Relaxed structures: MoIr5

In MoIr5, every Ir atom was replaced by Co, Cu or Au. Each began in the structure of MoIr5, and the atoms and the lattice relaxed within its symmetry.

MoIr5 (Cmmm), relaxed in PBEsol (VASP):
{"group": "Cmmm", "cell": {"a": 3.845, "b": 11.509, "c": 3.857}, "sites": [["Ir", "2c", 0, 0.5, 0.5], ["Ir", "4i", 0, 0.3391, 0], ["Ir", "4j", 0, 0.1661, 0.5], ["Mo", "2a", 0, 0, 0]]}

MoIr5 (Cmmm), relaxed in BEEF-vdW (VASP):
{"group": "Cmmm", "cell": {"a": 3.894, "b": 11.65, "c": 3.908}, "sites": [["Ir", "2c", 0, 0.5, 0.5], ["Ir", "4i", 0, 0.3396, 0], ["Ir", "4j", 0, 0.1658, 0.5], ["Mo", "2a", 0, 0, 0]]}

MoCo5 (Cmmm), spin-polarized, relaxed in BEEF-vdW (VASP):
{"group": "Cmmm", "cell": {"a": 3.581, "b": 10.82, "c": 3.571}, "sites": [["Co", "2c", 0, 0.5, 0.5], ["Co", "4i", 0, 0.3295, 0], ["Co", "4j", 0, 0.171, 0.5], ["Mo", "2a", 0, 0, 0]]}

MoCu5 (Cmmm), unstable to distortion according to a learned potential, relaxed in BEEF-vdW (VASP):
{"group": "Cmmm", "cell": {"a": 4.325, "b": 8.328, "c": 4.331}, "sites": [["Cu", "2c", 0, 0.5, 0.5], ["Cu", "4i", 0, 0.3297, 0], ["Cu", "4j", 0, 0.1714, 0.5], ["Mo", "2a", 0, 0, 0]]}

MoAu5 (Cmmm), spin-polarized, not the ground state, relaxed in BEEF-vdW (VASP):
{"group": "Cmmm", "cell": {"a": 4.359, "b": 12.287, "c": 4.133}, "sites": [["Au", "2c", 0, 0.5, 0.5], ["Au", "4i", 0, 0.3354, 0], ["Au", "4j", 0, 0.1625, 0.5], ["Mo", "2a", 0, 0, 0]]}

MoCu5 (Cmmm), held on the lattice of MoIr5, relaxed in r2SCAN (VASP):
{"group": "Cmmm", "cell": {"a": 3.866, "b": 11.562, "c": 3.881}, "sites": [["Cu", "2c", 0, 0.5, 0.5], ["Cu", "4i", 0, 0.3347, 0], ["Cu", "4j", 0, 0.1657, 0.5], ["Mo", "2a", 0, 0, 0]]}

MoCu5 (Cmmm), held on the lattice of MoIr5, relaxed in PBEsol (VASP):
{"group": "Cmmm", "cell": {"a": 3.845, "b": 11.509, "c": 3.857}, "sites": [["Cu", "2c", 0, 0.5, 0.5], ["Cu", "4i", 0, 0.3345, 0], ["Cu", "4j", 0, 0.1659, 0.5], ["Mo", "2a", 0, 0, 0]]}

MoCu5 (Cmmm), held on the lattice of MoIr5, relaxed in BEEF-vdW (VASP):
{"group": "Cmmm", "cell": {"a": 3.894, "b": 11.65, "c": 3.908}, "sites": [["Cu", "2c", 0, 0.5, 0.5], ["Cu", "4i", 0, 0.3345, 0], ["Cu", "4j", 0, 0.1657, 0.5], ["Mo", "2a", 0, 0, 0]]}
